Relaxed structures: HfZr2PtAu2Al3

Biaxial strain was applied to HfZr2PtAu2Al3 in the (001) plane. Positive strain is tensile. Indices refer to the conventional cell of the ordered crystal (Amm2). On the hexagonal axes of the simpler crystal in which Zr and Hf aren't told apart, (001) is of the type {11-20}. The atoms and the rest of the lattice relaxed, so that the only stress is the imposed one.

HfZr2PtAu2Al3 (Amm2), relaxed in PBEsol (GPAW):
{"group": "Amm2", "cell": {"a": 4.076, "b": 11.635, "c": 6.775}, "sites": [["Al", "2b", 0.5, 0, 0.3482], ["Al", "4e", 0.5, 0.1232, 0.7126], ["Au", "4e", 0.5, 0.1648, 0.09], ["Hf", "2a", 0, 0, 0.002], ["Pt", "2a", 0, 0, 0.5959], ["Zr", "4d", 0, 0.2062, 0.3856]]}

HfZr2PtAu2Al3 (Amm2), relaxed in optB88-vdW (VASP):
{"group": "Amm2", "cell": {"a": 4.104, "b": 11.737, "c": 6.839}, "sites": [["Al", "2b", 0.5, 0, 0.348], ["Al", "4e", 0.5, 0.1236, 0.7126], ["Au", "4e", 0.5, 0.1643, 0.0897], ["Hf", "2a", 0, 0, 0.0007], ["Pt", "2a", 0, 0, 0.5971], ["Zr", "4d", 0, 0.2057, 0.3861]]}

HfZr2PtAu2Al3 (Amm2), relaxed in OFR2 (VASP):
{"group": "Amm2", "cell": {"a": 4.073, "b": 11.622, "c": 6.771}, "sites": [["Al", "2b", 0.5, 0, 0.3485], ["Al", "4e", 0.5, 0.123, 0.7126], ["Au", "4e", 0.5, 0.1643, 0.0897], ["Hf", "2a", 0, 0, 0.0015], ["Pt", "2a", 0, 0, 0.597], ["Zr", "4d", 0, 0.2062, 0.3855]]}

HfZr2PtAu2Al3 (Amm2), -1.5% biaxial strain in the (001) plane, relaxed in r2SCAN (VASP):
{"group": "Amm2", "cell": {"a": 4.039, "b": 11.491, "c": 6.893}, "sites": [["Al", "2b", 0.5, 0, 0.3499], ["Al", "4e", 0.5, 0.1225, 0.7135], ["Au", "4e", 0.5, 0.1643, 0.0892], ["Hf", "2a", 0, 0, 0.9996], ["Pt", "2a", 0, 0, 0.5987], ["Zr", "4d", 0, 0.2063, 0.3845]]}

HfZr2PtAu2Al3 (Amm2), -1.5% biaxial strain in the (001) plane, relaxed in PBEsol (GPAW):
{"group": "Amm2", "cell": {"a": 4.015, "b": 11.46, "c": 6.875}, "sites": [["Al", "2b", 0.5, 0, 0.3487], ["Al", "4e", 0.5, 0.1232, 0.7143], ["Au", "4e", 0.5, 0.1648, 0.0893], ["Hf", "2a", 0, 0, 0.9993], ["Pt", "2a", 0, 0, 0.5973], ["Zr", "4d", 0, 0.2059, 0.385]]}

HfZr2PtAu2Al3 (Amm2), -1.5% biaxial strain in the (001) plane, relaxed in optB88-vdW (VASP):
{"group": "Amm2", "cell": {"a": 4.043, "b": 11.562, "c": 6.943}, "sites": [["Al", "2b", 0.5, 0, 0.3484], ["Al", "4e", 0.5, 0.1235, 0.7144], ["Au", "4e", 0.5, 0.1644, 0.0891], ["Hf", "2a", 0, 0, 0.9979], ["Pt", "2a", 0, 0, 0.5986], ["Zr", "4d", 0, 0.2055, 0.3854]]}

HfZr2PtAu2Al3 (Amm2), -3% biaxial strain in the (001) plane, relaxed in r2SCAN (VASP):
{"group": "Amm2", "cell": {"a": 3.978, "b": 11.316, "c": 7.005}, "sites": [["Al", "2b", 0.5, 0, 0.3504], ["Al", "4e", 0.5, 0.1227, 0.7154], ["Au", "4e", 0.5, 0.1643, 0.089], ["Hf", "2a", 0, 0, 0.9958], ["Pt", "2a", 0, 0, 0.5996], ["Zr", "4d", 0, 0.2059, 0.384]]}

HfZr2PtAu2Al3 (Amm2), -3% biaxial strain in the (001) plane, relaxed in PBEsol (GPAW):
{"group": "Amm2", "cell": {"a": 3.954, "b": 11.286, "c": 6.989}, "sites": [["Al", "2b", 0.5, 0, 0.3491], ["Al", "4e", 0.5, 0.1233, 0.7165], ["Au", "4e", 0.5, 0.1648, 0.0889], ["Hf", "2a", 0, 0, 0.9955], ["Pt", "2a", 0, 0, 0.5984], ["Zr", "4d", 0, 0.2054, 0.3844]]}

HfZr2PtAu2Al3 (Amm2), -3% biaxial strain in the (001) plane, relaxed in optB88-vdW (VASP):
{"group": "Amm2", "cell": {"a": 3.981, "b": 11.386, "c": 7.059}, "sites": [["Al", "2b", 0.5, 0, 0.3488], ["Al", "4e", 0.5, 0.1235, 0.7166], ["Au", "4e", 0.5, 0.1644, 0.089], ["Hf", "2a", 0, 0, 0.9941], ["Pt", "2a", 0, 0, 0.5995], ["Zr", "4d", 0, 0.205, 0.3845]]}

HfZr2PtAu2Al3 (Amm2), -4.5% biaxial strain in the (001) plane, relaxed in r2SCAN (VASP):
{"group": "Amm2", "cell": {"a": 3.916, "b": 11.141, "c": 7.122}, "sites": [["Al", "2b", 0.5, 0, 0.351], ["Al", "4e", 0.5, 0.1228, 0.7177], ["Au", "4e", 0.5, 0.1642, 0.0894], ["Hf", "2a", 0, 0, 0.9918], ["Pt", "2a", 0, 0, 0.6], ["Zr", "4d", 0, 0.2052, 0.3828]]}

HfZr2PtAu2Al3 (Amm2), -4.5% biaxial strain in the (001) plane, relaxed in PBEsol (GPAW):
{"group": "Amm2", "cell": {"a": 3.893, "b": 11.111, "c": 7.109}, "sites": [["Al", "2b", 0.5, 0, 0.3494], ["Al", "4e", 0.5, 0.1234, 0.7192], ["Au", "4e", 0.5, 0.1649, 0.0893], ["Hf", "2a", 0, 0, 0.9915], ["Pt", "2a", 0, 0, 0.5988], ["Zr", "4d", 0, 0.2046, 0.3829]]}

HfZr2PtAu2Al3 (Amm2), -4.5% biaxial strain in the (001) plane, relaxed in optB88-vdW (VASP):
{"group": "Amm2", "cell": {"a": 3.92, "b": 11.209, "c": 7.18}, "sites": [["Al", "2b", 0.5, 0, 0.3493], ["Al", "4e", 0.5, 0.1236, 0.7193], ["Au", "4e", 0.5, 0.1646, 0.0895], ["Hf", "2a", 0, 0, 0.9901], ["Pt", "2a", 0, 0, 0.5998], ["Zr", "4d", 0, 0.2043, 0.3828]]}

HfZr2PtAu2Al3 (Amm2), -4.5% biaxial strain in the (001) plane, relaxed in OFR2 (VASP):
{"group": "Amm2", "cell": {"a": 3.89, "b": 11.099, "c": 7.104}, "sites": [["Al", "2b", 0.5, 0, 0.3506], ["Al", "4e", 0.5, 0.1234, 0.7185], ["Au", "4e", 0.5, 0.1642, 0.0894], ["Hf", "2a", 0, 0, 0.9909], ["Pt", "2a", 0, 0, 0.5996], ["Zr", "4d", 0, 0.2048, 0.3828]]}

HfZr2PtAu2Al3 (Amm2), -4.5% biaxial strain in the (001) plane, other dimensions held, relaxed in r2SCAN (VASP):
{"group": "Amm2", "cell": {"a": 3.916, "b": 11.141, "c": 6.797}, "sites": [["Al", "2b", 0.5, 0, 0.3507], ["Al", "4e", 0.5, 0.1225, 0.7148], ["Au", "4e", 0.5, 0.1646, 0.089], ["Hf", "2a", 0, 0, 0.9999], ["Pt", "2a", 0, 0, 0.5989], ["Zr", "4d", 0, 0.2069, 0.3827]]}

HfZr2PtAu2Al3 (Amm2), -4.5% biaxial strain in the (001) plane, other dimensions held, relaxed in PBEsol (GPAW):
{"group": "Amm2", "cell": {"a": 3.893, "b": 11.111, "c": 6.775}, "sites": [["Al", "2b", 0.5, 0, 0.3494], ["Al", "4e", 0.5, 0.123, 0.7157], ["Au", "4e", 0.5, 0.1651, 0.0891], ["Hf", "2a", 0, 0, 0.9994], ["Pt", "2a", 0, 0, 0.5975], ["Zr", "4d", 0, 0.2064, 0.3832]]}

HfZr2PtAu2Al3 (Amm2), -4.5% biaxial strain in the (001) plane, other dimensions held, relaxed in optB88-vdW (VASP):
{"group": "Amm2", "cell": {"a": 3.92, "b": 11.209, "c": 6.839}, "sites": [["Al", "2b", 0.5, 0, 0.3493], ["Al", "4e", 0.5, 0.1232, 0.7157], ["Au", "4e", 0.5, 0.1647, 0.0891], ["Hf", "2a", 0, 0, 0.9984], ["Pt", "2a", 0, 0, 0.5985], ["Zr", "4d", 0, 0.2062, 0.3834]]}
